Magnetic moments of Fe2AgF6 (P42nm)

The starting structure is that of LiMnVF6 (P42nm), with V replaced by Fe, Li replaced by Ag, and Mn replaced by Fe.

Method
VASP relaxed the atoms and the lattice in PBE+U, with PBE PAW potentials (F, Fe_pv, Ag), a 520 eV cutoff, Gaussian smearing of 0.05 eV, U = 5.3 eV on Fe d and 5×5×2 k-points along the computed cell's own vectors. r2SCAN was run once at that geometry, with no U, from the same starting spins. The spins are collinear and spin–orbit coupling is left out, so no moment has an orbital part. An atom's moment is the part within a sphere round it, so the atoms' moments needn't add up to the cell's. In a test, such moments on V to Ni lay typically 0.2 to 0.4 μB from measured ordered moments. In a test, a search of spin orders like the one below ended with antiparallel spins for three in four known antiferromagnets, and with parallel ones for seven in eight ferromagnets.

Computing times, on virtual CPUs of a shared Intel Xeon server
Method | k-points | Work | Runs | Total CPU time
PBE+U (VASP) | 5×5×2 | 1 cell of 18 atoms, relaxed | 6 | 2.2 h
r2SCAN (VASP) | 5×5×2 | 1 cell of 18 atoms, fixed geometry | 1 | 82 min
A total includes any relaxation, mostly from another method's geometry, and further runs for band edges, spin states, other properties or references, whose cells and meshes can differ.

The PBE+U formation energy is against the pure elements, each relaxed by the same method but with no U on Fe. It includes the fitted corrections of Wang et al. (2021) that the Materials Project uses: −0.462 eV for each F and −2.256 eV for each Fe. In a test on known compounds, such values lay typically 0.05 eV per atom from measured enthalpies, and over 0.18 in one case of ten. It doesn't show whether the crystal is stable against other compounds.

Structure
The crystal is tetragonal (P42nm). Its 18-atom cell in JSON:
{"lattice_angstrom": [[5.045, 0.0, 0.0], [0.0, 5.045, 0.0], [0.0, 0.0, 9.874]], "species": ["F", "F", "F", "F", "F", "F", "F", "F", "F", "F", "F", "F", "Fe", "Fe", "Fe", "Fe", "Ag", "Ag"], "fractional": [[0.2134, 0.7866, 0.5322], [0.7866, 0.2134, 0.5322], [0.7134, 0.7134, 0.0322], [0.2866, 0.2866, 0.0322], [0.1716, 0.8284, 0.8228], [0.8284, 0.1716, 0.8228], [0.6716, 0.6716, 0.3228], [0.3284, 0.3284, 0.3228], [0.7711, 0.2289, 0.1446], [0.2289, 0.7711, 0.1446], [0.2711, 0.2711, 0.6446], [0.7289, 0.7289, 0.6446], [0.5, 0.5, 0.164], [0.0, 0.0, 0.664], [0.5, 0.5, 0.5024], [0.0, 0.0, 0.0024], [0.5, 0.5, 0.8308], [0.0, 0.0, 0.3308]]}

Spin moments in μB, in the same order of atoms:
PBE+U: 0.05 0.05 0.05 0.05 0.06 0.06 0.06 0.06 0.07 0.07 0.07 0.07 4.40 4.40 −3.77 −3.77 0.03 0.03
r2SCAN: 0.02 0.02 0.02 0.02 0.04 0.04 0.04 0.04 0.06 0.06 0.06 0.06 4.15 4.15 −3.83 −3.83 0.02 0.02

Results
Property | Method and value
Net spin moment of the 18-atom cell | PBE+U gives 2.00 μB, r2SCAN gives 1.18 μB
Formation energy | PBE+U gives −2.304 eV/atom
Volume | PBE+U gives 13.96 Å³ per atom

In PBE+U the state given has antiparallel spins that don't cancel, and a gap at the computed k-points. Its spins started with sizes of 5 μB on Fe. The crystal was first relaxed from a start with parallel spins, and two other patterns of signs were then tried at that geometry. The lower lay 38 meV per atom of Fe below the first state, so it was relaxed in its turn and is the one given. The first had parallel spins, with a net moment of 18.00 μB for this cell. An order that wasn't tried may lie lower. The relaxation kept the symmetry of the atoms and their starting spins. Any distortions of under 0.02 Å were then averaged out. r2SCAN reached another spin state than PBE+U did.